Relaxed structures: BaSrAl4O8

One point defect at a time was put into BaSrAl4O8: O vacancy (4-fold site); Sr interstitial; Ba interstitial. The perfect cell has 42 atoms. Its lattice was held, and the atoms relaxed.

A neutral O vacancy (4-fold site) in BaSrAl4O8 (P-31m), 42-atom cell, relaxed in HSE06:
41
Lattice="7.8989 4.5604 0 7.8989 -4.5604 0 2.633 4.5604 -7.9236" pbc="T T T"
O 5.267 3.04 -7.922
O 10.532 3.041 -7.915
Ba 13.174 4.56 -7.9
O 5.267 6.081 -7.922
O 10.532 6.08 -7.915
Al 13.177 1.395 -6.166
Al 7.895 1.519 -6.191
Al 10.556 3.015 -6.167
Al 15.794 3.041 -6.191
Al 5.278 3.165 -6.166
Al 10.556 6.106 -6.167
O 9.576 1.636 -5.66
O 6.971 2.92 -5.67
O 15.062 4.56 -5.669
O 6.971 6.2 -5.67
O 9.576 7.485 -5.66
O 12.22 2.805 -5.626
O 9.887 4.56 -5.629
O 12.22 6.316 -5.626
Sr 7.92 4.56 -3.98
Sr 13.146 4.56 -3.974
Sr 10.472 0 -3.932
O 8.848 -2.904 -2.266
O 6.215 -1.65 -2.267
O 3.349 0 -2.274
O 8.614 0 -2.265
O 13.88 0 -2.29
O 6.215 1.65 -2.267
O 11.474 1.649 -2.271
O 3.575 2.911 -2.271
O 8.848 2.904 -2.266
Al 13.156 1.52 -1.762
Al 5.257 3.04 -1.762
Al 7.892 -1.521 -1.738
Al 2.628 1.518 -1.742
Al 7.892 1.521 -1.738
Al 10.527 3.042 -1.742
Ba 15.751 0 -0.051
O 13.172 -1.507 -0.014
Ba 5.28 0 0
O 13.172 1.507 -0.014

A neutral O vacancy (4-fold site) in BaSrAl4O8 (P-31m), 42-atom cell, relaxed in PBEsol:
41
Lattice="7.8801 4.5496 0 7.8801 -4.5496 0 2.6267 4.5496 -7.9017" pbc="T T T"
O 13.132 1.52 -7.896
O 5.252 3.029 -7.896
O 10.506 3.037 -7.893
Ba 7.895 4.55 -7.901
Ba 13.142 4.55 -7.879
O 10.506 6.062 -7.893
Al 7.874 1.516 -6.166
Al 15.754 3.034 -6.166
Al 13.141 1.385 -6.133
Al 10.531 3.007 -6.139
Al 5.261 3.165 -6.133
Al 10.531 6.092 -6.139
O 9.564 1.61 -5.634
O 12.202 2.815 -5.591
O 6.966 2.934 -5.642
O 9.841 4.55 -5.598
O 15 4.55 -5.644
O 6.966 6.165 -5.642
O 12.202 6.284 -5.591
O 9.564 7.489 -5.634
Sr 7.903 4.55 -3.969
Sr 13.112 4.55 -3.965
Sr 10.456 0 -3.925
O 8.814 -2.919 -2.27
O 6.19 -1.625 -2.276
O 3.365 0 -2.275
O 8.619 0 -2.274
O 13.868 0 -2.301
O 6.19 1.625 -2.276
O 11.433 1.626 -2.277
O 3.553 2.923 -2.277
O 8.814 2.919 -2.27
Al 13.124 1.518 -1.769
Al 5.244 3.032 -1.769
Al 7.874 -1.516 -1.743
Al 2.621 1.514 -1.743
Al 7.874 1.516 -1.743
Al 10.501 3.035 -1.743
Ba 15.707 0 -0.055
O 13.143 -1.503 -0.017
O 13.143 1.503 -0.017

A neutral O vacancy (4-fold site) in BaSrAl4O8 (P-31m), 42-atom cell, relaxed in r2SCAN:
41
Lattice="7.9042 4.5635 0 7.9042 -4.5635 0 2.6347 4.5635 -7.9041" pbc="T T T"
O 5.27 3.043 -7.901
O 10.54 3.043 -7.896
Ba 13.18 4.564 -7.88
O 5.27 6.084 -7.901
O 10.54 6.084 -7.896
Al 7.899 1.52 -6.169
Al 15.803 3.043 -6.169
Al 13.184 1.393 -6.141
Al 10.563 3.017 -6.145
Al 5.28 3.171 -6.141
Al 10.563 6.11 -6.145
O 9.58 1.638 -5.64
O 14.879 1.642 -5.649
O 12.228 2.804 -5.604
O 6.975 2.922 -5.649
O 9.895 4.564 -5.609
O 15.072 4.564 -5.648
O 12.228 6.323 -5.604
O 9.58 7.489 -5.64
Sr 7.927 4.564 -3.969
Sr 13.153 4.564 -3.966
Sr 10.484 0 -3.926
O 8.855 -2.906 -2.267
O 6.22 -1.651 -2.269
O 3.352 0 -2.274
O 8.621 0 -2.266
O 13.89 0 -2.29
O 6.22 1.651 -2.269
O 11.482 1.651 -2.271
O 3.577 2.913 -2.271
O 8.855 2.906 -2.267
Al 13.165 1.522 -1.764
Al 5.261 3.042 -1.764
Al 7.898 -1.522 -1.741
Al 2.63 1.519 -1.743
Al 7.898 1.522 -1.741
Al 10.535 3.045 -1.743
Ba 15.762 0 -0.051
O 13.18 -1.509 -0.014
Ba 5.286 0 -0.001
O 13.18 1.509 -0.014

A neutral O vacancy (4-fold site) in BaSrAl4O8 (P-31m), 42-atom cell, relaxed in r2SCAN+D3(BJ)-ATM:
41
Lattice="7.8931 4.5571 0 7.8931 -4.5571 0 2.631 4.5571 -7.8682" pbc="T T T"
O 13.154 1.519 -7.863
O 5.261 3.038 -7.863
O 10.526 3.04 -7.861
O 10.526 6.074 -7.861
Ba 13.161 4.557 -7.845
Al 13.164 1.388 -6.105
Al 7.886 1.518 -6.135
Al 10.547 3.012 -6.111
Al 15.779 3.039 -6.135
Al 5.271 3.169 -6.105
Al 10.547 6.102 -6.111
O 9.567 1.633 -5.608
O 14.858 1.637 -5.616
O 12.21 2.799 -5.568
O 6.965 2.92 -5.616
O 9.879 4.557 -5.576
O 15.045 4.557 -5.617
O 12.21 6.315 -5.568
O 9.567 7.481 -5.608
Sr 7.917 4.557 -3.951
Sr 10.478 0 -3.912
Sr 13.133 4.557 -3.949
O 8.841 -2.905 -2.263
O 6.211 -1.646 -2.267
O 3.351 0 -2.268
O 8.614 0 -2.264
O 13.872 0 -2.288
O 6.211 1.646 -2.267
O 11.464 1.646 -2.267
O 3.571 2.911 -2.267
O 8.841 2.905 -2.263
Al 13.147 1.52 -1.763
Al 5.254 3.037 -1.763
Al 7.888 -1.519 -1.74
Al 2.626 1.517 -1.74
Al 7.888 1.519 -1.74
Al 10.52 3.04 -1.74
Ba 15.74 0 -0.051
O 13.162 -1.508 -0.015
Ba 5.279 0 -0.001
O 13.162 1.508 -0.015

A neutral Sr interstitial in BaSrAl4O8 (P-31m), 42-atom cell, relaxed in HSE06:
43
Lattice="7.8989 4.5604 0 7.8989 -4.5604 0 2.633 4.5604 -7.9236" pbc="T T T"
O 5.27 3.042 -7.572
Al 10.536 3.042 -6.616
Al 13.075 1.532 -6.175
Al 7.958 1.599 -6.175
Al 15.801 3.042 -6.203
Al 10.574 5.997 -6.175
O 9.711 1.654 -5.884
Al 5.27 3.042 -5.874
O 12.15 3.023 -5.884
O 9.745 4.451 -5.884
O 14.774 1.713 -5.733
O 15.164 4.597 -5.733
O 9.568 7.377 -5.733
O 6.95 2.827 -5.409
O 4.617 4.605 -5.409
O 12.142 6.256 -5.409
Sr 10.536 -0.383 -3.962
Sr 5.603 0.194 -3.962
Sr 10.536 3.042 -3.962
Sr 7.57 4.755 -3.962
O 8.929 -2.864 -2.514
O 8.556 0.045 -2.514
O 14.122 2.827 -2.515
O 13.806 0.037 -2.19
O 6.298 1.713 -2.19
O 3.604 2.817 -2.19
Al 7.903 -1.518 -2.049
O 3.427 -0.11 -2.04
O 11.36 1.654 -2.039
O 8.921 3.023 -2.039
Al 2.598 1.437 -1.749
Al 7.996 1.532 -1.748
Al 13.114 1.599 -1.749
Al 5.27 3.042 -1.721
Al 10.536 3.042 -1.308
O 7.903 -1.517 -0.352
O 5.27 -2.843 0
Ba 10.609 -0.041 -0.001
Ba 5.269 0.087 0.001
O 2.468 1.425 0
O 8.072 1.425 0
O 5.27 3.042 0
Ba 7.828 4.52 0

A neutral Sr interstitial in BaSrAl4O8 (P-31m), 42-atom cell, relaxed in PBEsol:
43
Lattice="7.8801 4.5496 0 7.8801 -4.5496 0 2.6267 4.5496 -7.9017" pbc="T T T"
O 5.256 3.035 -7.525
Al 10.511 3.035 -6.61
Al 15.764 3.035 -6.174
Al 13.04 1.528 -6.148
Al 7.94 1.599 -6.148
Al 10.552 5.98 -6.148
O 9.705 1.633 -5.841
Al 5.257 3.035 -5.816
O 12.128 3.039 -5.841
O 9.699 4.434 -5.84
O 14.751 1.682 -5.717
O 15.099 4.589 -5.717
O 9.562 7.384 -5.717
O 4.229 1.679 -5.347
O 6.946 2.823 -5.348
O 4.597 4.604 -5.347
Sr 10.511 -0.379 -3.951
Sr 5.587 0.193 -3.951
Sr 10.511 3.035 -3.951
Sr 7.554 4.742 -3.951
O 8.913 -2.871 -2.554
O 8.544 0.054 -2.554
O 14.075 2.823 -2.554
O 13.803 0.04 -2.184
O 6.27 1.682 -2.185
O 3.579 2.834 -2.184
Al 7.884 -1.515 -2.086
O 3.442 -0.116 -2.061
O 11.316 1.633 -2.061
O 8.894 3.039 -2.061
Al 2.59 1.43 -1.754
Al 7.981 1.527 -1.754
Al 13.081 1.599 -1.754
Al 5.257 3.035 -1.727
Al 10.511 3.035 -1.292
O 7.883 -1.515 -0.377
O 5.257 -2.819 0
Ba 10.595 -0.046 0
Ba 5.258 0.1 0
O 2.447 1.413 0
O 8.067 1.412 0
O 5.257 3.035 0
Ba 7.8 4.503 0

A neutral Sr interstitial in BaSrAl4O8 (P-31m), 42-atom cell, relaxed in r2SCAN:
43
Lattice="7.9042 4.5635 0 7.9042 -4.5635 0 2.6347 4.5635 -7.9041" pbc="T T T"
O 5.274 3.045 -7.548
Al 10.543 3.044 -6.599
Al 13.087 1.534 -6.156
Al 7.963 1.596 -6.156
Al 15.812 3.044 -6.181
Al 10.579 6.003 -6.156
O 9.717 1.656 -5.855
O 12.158 3.023 -5.855
O 9.754 4.454 -5.855
Al 5.274 3.044 -5.846
O 14.784 1.714 -5.713
O 15.174 4.6 -5.713
O 9.574 7.383 -5.713
O 6.958 2.826 -5.387
O 4.62 4.612 -5.387
O 12.146 6.259 -5.387
Sr 10.543 -0.375 -3.952
Sr 5.599 0.191 -3.952
Sr 10.543 3.045 -3.952
Sr 7.582 4.754 -3.952
O 8.939 -2.868 -2.517
O 8.561 0.049 -2.517
O 14.128 2.826 -2.517
O 13.816 0.036 -2.191
O 6.301 1.714 -2.191
O 3.607 2.82 -2.191
Al 7.908 -1.519 -2.058
O 3.428 -0.109 -2.05
O 11.369 1.656 -2.049
O 8.927 3.024 -2.049
Al 2.602 1.44 -1.749
Al 7.998 1.534 -1.749
Al 13.123 1.596 -1.749
Al 5.273 3.044 -1.723
Al 10.543 3.045 -1.305
O 7.908 -1.519 -0.356
O 5.274 -2.851 0
Ba 10.617 -0.041 0
Ba 5.273 0.088 0
O 2.475 1.429 0
O 8.072 1.429 0
O 5.273 3.044 0
Ba 7.833 4.522 0

A neutral Sr interstitial in BaSrAl4O8 (P-31m), 42-atom cell, relaxed in r2SCAN+D3(BJ)-ATM:
{"group": "R32", "cell": {"a": 9.114, "c": 23.605}, "sites": [["Al", "6c", 0, 0, 0.1117], ["Al", "6c", 0, 0, 0.2541], ["Al", "6c", 0, 0, 0.4271], ["Al", "18f", 0.0044, 0.3263, 0.9074], ["Ba", "9e", 0, 0.6762, 0.5], ["O", "3b", 0, 0, 0.5], ["O", "6c", 0, 0, 0.182], ["O", "9e", 0, 0.3544, 0.5], ["O", "18f", 0.0811, 0.211, 0.4073], ["O", "18f", 0.0824, 0.2133, 0.7266], ["O", "18f", 0.1008, 0.2046, 0.0801], ["Sr", "3a", 0, 0, 0], ["Sr", "9d", 0, 0.6267, 0]]}

A neutral Ba interstitial in BaSrAl4O8 (P-31m), 42-atom cell, relaxed in HSE06:
43
Lattice="7.8989 4.5604 0 7.8989 -4.5604 0 2.633 4.5604 -7.9236" pbc="T T T"
O 10.252 3.129 -7.922
Ba 7.771 4.59 -7.906
O 10.414 6.06 -7.571
Al 7.828 1.493 -6.62
Al 13.104 1.499 -6.215
Al 5.26 2.949 -6.194
Al 10.344 3.007 -6.176
Al 15.762 3.105 -6.177
O 9.446 1.496 -5.912
O 7.01 2.883 -5.887
O 14.947 4.651 -5.879
Al 10.442 6.075 -5.879
O 12.044 2.804 -5.807
O 4.574 4.509 -5.76
O 14.75 1.745 -5.7
O 4.201 1.798 -5.413
O 9.812 4.507 -5.408
O 9.414 7.412 -5.394
Sr 10.839 -0.244 -3.977
Sr 7.909 1.526 -3.962
Ba 12.799 4.349 -3.962
Sr 7.841 4.948 -3.946
O 13.759 -0.113 -2.529
O 11.442 1.683 -2.515
O 14.19 2.74 -2.51
O 8.825 -2.853 -2.163
O 3.62 2.78 -2.224
O 3.184 -0.093 -2.116
O 8.634 0.069 -2.036
Al 13.115 1.445 -2.045
O 6.236 1.498 -2.045
O 8.652 2.872 -2.012
Al 7.817 -1.479 -1.729
Al 2.584 1.478 -1.709
Al 10.409 2.895 -1.748
Al 5.304 2.977 -1.746
Al 7.84 1.473 -1.304
O 13.088 1.428 -0.352
Ba 10.494 -0.126 -0.018
Ba 0.015 0.009 0
O 2.62 1.512 0
O 10.469 2.754 -0.001
O 5.351 3.089 0

A neutral Ba interstitial in BaSrAl4O8 (P-31m), 42-atom cell, relaxed in PBEsol:
43
Lattice="7.8801 4.5496 0 7.8801 -4.5496 0 2.6267 4.5496 -7.9017" pbc="T T T"
Ba 7.744 4.609 -7.877
O 13.073 7.264 -7.891
O 10.378 6.054 -7.521
Al 7.812 1.509 -6.618
Al 13.067 1.498 -6.187
Al 5.25 2.94 -6.156
Al 10.313 3.01 -6.164
Al 15.722 3.11 -6.147
O 9.43 1.484 -5.863
O 12.022 2.831 -5.804
O 7.013 2.907 -5.84
O 14.892 4.662 -5.848
Al 10.414 6.063 -5.817
O 14.724 1.726 -5.68
O 4.526 4.499 -5.748
O 4.195 1.804 -5.337
O 9.785 4.486 -5.336
O 9.383 7.41 -5.332
Sr 10.807 -0.249 -3.964
Sr 7.874 1.513 -3.951
Ba 12.759 4.333 -3.951
Sr 7.815 4.934 -3.937
O 13.735 -0.128 -2.569
O 11.404 1.682 -2.566
O 14.167 2.731 -2.565
O 8.786 -2.88 -2.153
O 3.603 2.789 -2.222
O 3.21 -0.103 -2.098
O 8.651 0.071 -2.062
Al 13.085 1.437 -2.085
O 6.23 1.467 -2.054
O 8.627 2.875 -2.039
Al 5.301 2.962 -1.754
Al 7.798 -1.473 -1.746
Al 2.577 1.468 -1.715
Al 10.39 2.877 -1.738
Al 7.839 1.462 -1.284
O 13.059 1.411 -0.381
O 7.573 -1.41 -0.01
Ba 10.491 -0.147 -0.025
Ba 0.016 0.009 0
O 2.614 1.509 0
O 5.343 3.085 0

A neutral Ba interstitial in BaSrAl4O8 (P-31m), 42-atom cell, relaxed in r2SCAN:
43
Lattice="7.9042 4.5635 0 7.9042 -4.5635 0 2.6347 4.5635 -7.9041" pbc="T T T"
Ba 7.773 4.591 -7.891
O 13.113 7.33 -7.899
O 10.431 6.058 -7.547
Al 7.834 1.501 -6.603
Al 13.111 1.499 -6.193
Al 5.264 2.957 -6.167
Al 10.355 3.009 -6.164
Al 15.769 3.108 -6.158
O 9.452 1.504 -5.88
O 7.015 2.888 -5.853
O 14.963 4.66 -5.857
Al 10.447 6.077 -5.85
O 12.049 2.803 -5.788
O 14.757 1.749 -5.68
O 4.576 4.514 -5.734
O 4.202 1.807 -5.388
O 9.82 4.503 -5.383
O 9.417 7.418 -5.375
Sr 10.834 -0.243 -3.965
Sr 7.905 1.522 -3.952
Ba 12.812 4.355 -3.952
Sr 7.841 4.941 -3.939
O 13.767 -0.117 -2.529
O 11.444 1.689 -2.521
O 14.205 2.736 -2.516
O 8.832 -2.857 -2.17
O 3.624 2.778 -2.224
O 3.182 -0.094 -2.116
O 8.644 0.068 -2.051
Al 13.122 1.445 -2.054
O 6.247 1.501 -2.047
O 8.663 2.871 -2.024
Al 7.827 -1.483 -1.737
Al 2.585 1.478 -1.711
Al 10.418 2.899 -1.74
Al 5.306 2.975 -1.746
Al 7.851 1.471 -1.301
O 13.096 1.441 -0.357
O 7.635 -1.436 -0.005
Ba 10.497 -0.127 -0.013
Ba 0.015 0.009 0
O 2.617 1.511 0
O 5.354 3.091 0

A neutral Ba interstitial in BaSrAl4O8 (P-31m), 42-atom cell, relaxed in r2SCAN+D3(BJ)-ATM:
43
Lattice="7.8931 4.5571 0 7.8931 -4.5571 0 2.631 4.5571 -7.8682" pbc="T T T"
Ba 7.761 4.585 -7.856
O 13.094 7.312 -7.866
O 10.415 6.051 -7.504
Al 7.824 1.497 -6.575
Al 13.095 1.497 -6.159
Al 5.259 2.952 -6.136
Al 10.337 3.002 -6.126
Al 15.746 3.103 -6.124
O 9.441 1.491 -5.851
O 12.031 2.797 -5.757
O 7.01 2.888 -5.824
O 14.936 4.653 -5.828
Al 10.433 6.071 -5.809
O 4.568 4.507 -5.706
O 14.74 1.742 -5.647
O 4.199 1.808 -5.35
O 9.811 4.496 -5.344
O 9.401 7.409 -5.335
Sr 10.81 -0.232 -3.949
Sr 7.888 1.516 -3.934
Ba 12.797 4.35 -3.934
Sr 7.835 4.92 -3.919
O 13.748 -0.12 -2.533
O 11.43 1.691 -2.525
O 14.189 2.732 -2.518
O 8.818 -2.855 -2.163
O 3.617 2.78 -2.222
O 3.176 -0.093 -2.111
Al 13.105 1.443 -2.059
O 8.637 0.07 -2.045
O 6.235 1.494 -2.04
O 8.643 2.874 -2.017
Al 7.817 -1.479 -1.733
Al 2.582 1.479 -1.71
Al 10.4 2.894 -1.742
Al 5.298 2.971 -1.744
Al 7.839 1.47 -1.293
O 13.079 1.437 -0.364
O 7.618 -1.43 -0.002
Ba 10.482 -0.128 -0.013
Ba 0.018 0.01 0
O 2.618 1.512 0
O 5.35 3.089 0
